Sr6Se2Te3S (Cm)

This crystal was built from Sr3SeTe2 (P-3m1) by replacing 25% of the Te by S in an ordered pattern.

Method
The geometry is from HSE06 (our DFT code, 420 eV cutoff) under symmetry constraints. Single-point runs followed with G0W0@r2SCAN (VASP).

Computing times, on virtual CPUs of a shared AMD EPYC server
Method | k-points | One run
HSE06 (our DFT code) | 6×6×6 | 2.7 min on 16 CPUs
r2SCAN (our DFT code) | 6×6×6 | 4.4 min on 2 CPUs
r2SCAN+SOC (our DFT code) | 6×6×6 | 7.5 min on 8 CPUs
G0W0@r2SCAN (VASP) | 3×3×3 | not given
evGW@r2SCAN (VASP) | 2×2×2 | not given
One run is the wall time to compute the 12-atom cell from scratch, at fixed geometry with those k-points, plus any analysis of its bands, orbitals and charges, which differs between methods.

The G0W0@r2SCAN k-mesh misses a band edge, which was reached by a step of 0.08 eV along the r2SCAN bands. Spin-orbit coupling is left out of the properties listed below, though the crystal holds Te. The formation energy's elemental references include the S8 molecule.

Structure
The crystal is monoclinic (Cm). Its primitive cell in POSCAR format:
Sr6Se2Te3S
1.0
-4.5497 0 0
0 7.9056 0.0048
-2.2748 -3.9596 -11.172
Se Sr S Te
2 6 1 3
Direct
0.2542 0.7488 0.4915
0.7508 0.2466 0.4985
0.9923 0.9937 0.0153
0.497 0.5176 0.006
0.1713 0.1553 0.6574
0.6755 0.665 0.649
0.834 0.8458 0.3321
0.33 0.3219 0.34
0.4133 0.9199 0.1735
0.9135 0.4199 0.173
0.5814 0.0829 0.8372
0.0867 0.5826 0.8265

Properties
Property | Method and value
Band gap (eV) | HSE06 gives 2.51, G0W0@r2SCAN gives 3.02
Formation energy (eV/atom) | HSE06 gives −2.090
Volume per atom (Å³) | HSE06 gives 33.48
Harmonic-mean hole mass (m_e) | HSE06 gives 0.45

In HSE06 the gap is indirect. evGW@r2SCAN tends to overestimate gaps. The self-consistent evGW@r2SCAN in the program VASP gives a band gap of 3.29 eV. PBEsol in our DFT code disagrees on the band gap, giving 1.56 eV. The hybrid DD-PBE0 in the program VASP has no result, as it needs a permittivity, and no sound one was reached.

Stability
At 0 K, the machine-learned potential PET-OMAD-S finds no imaginary vibration in a supercell of 24 atoms. Its HSE06 energy of mixing from Sr3SeTe2 and Sr3SeS2 in the P-3m1 structure is +20 meV/atom.